Rb2SrZn2S4 (C2/m)

This crystal was built from Cs2SrZn2S4 (C2/m) by replacing Cs by Rb.

PBEsol: plane-wave DFT (VASP), gave the structure
G0W0@PBE: many-body GW (VASP), at the PBEsol geometry
PET-MAD-S 1.6: machine-learned potential, relaxed for itself
MVS: meta-GGA DFT (VASP), at the PBEsol geometry

Computing times, on virtual CPUs of a shared Intel Xeon server
Method | k-points | One run
PBEsol (VASP) | 6×3×6 | 3.2 min on 1 CPU
MVS (VASP) | 6×3×6 | 4.7 min on 2 CPUs
HSE06 (VASP) | 4×2×4 | 2.8 min on 16 CPUs
RS-DDH (VASP) | 4×2×4 | 4 min on 16 CPUs
G0W0@PBE (VASP) | 3×2×3 | 22 min on 16 CPUs
PET-MAD-S 1.6 | n/a | under 1 s on 1 CPU
One run is the wall time to compute the 9-atom cell from scratch, at fixed geometry with those k-points, plus any analysis of its bands, orbitals and charges, which differs between methods. One run of RS-DDH (VASP) leaves out the run for its permittivity.

The G0W0@PBE gap is rough, as its basis and k-mesh aren't fully converged. The formation energy's elemental references include the S8 molecule. MVS is the meta-GGA “made very simple”, a forerunner of SCAN.

Property | Method and value
Band gap (eV) | PBEsol gives 2.13, G0W0@PBE gives 3.64, MVS gives 3.26
Formation energy (eV/atom) | PBEsol gives −1.257, PET-MAD-S 1.6 gives −1.491
Volume per atom (Å³) | PBEsol gives 25.73, PET-MAD-S 1.6 gives 26.75
Mean static permittivity | PBEsol gives 9.8
Bulk modulus (GPa) | PBEsol gives 27, PET-MAD-S 1.6 gives 25
Harmonic-mean electron mass (m_e) | PBEsol gives 0.272, MVS gives 0.335
Long-wavelength refractive index | PBEsol gives 2.11

In PBEsol the gap is nearly direct; the valence edge is mainly S p; the conduction edge is mainly S s and Zn s.

At 0 K, PBEsol finds no imaginary vibration at the zone centre.

The crystal is monoclinic (C2/m). Its primitive cell in POSCAR format:
Rb2SrZn2S4
1.0
0 4.0278 0
-2.7848 0 7.3831
7.8107 -2.0139 -0.0594
S Zn Sr Rb
4 2 1 2
Direct
0.2087 0.1566 0.4175
0.7913 0.8434 0.5825
0.4717 0.2402 0.9434
0.5283 0.7598 0.0566
0.3276 0.0294 0.6553
0.6724 0.9706 0.3447
0 0 0
0.1259 0.5477 0.2518
0.8741 0.4523 0.7482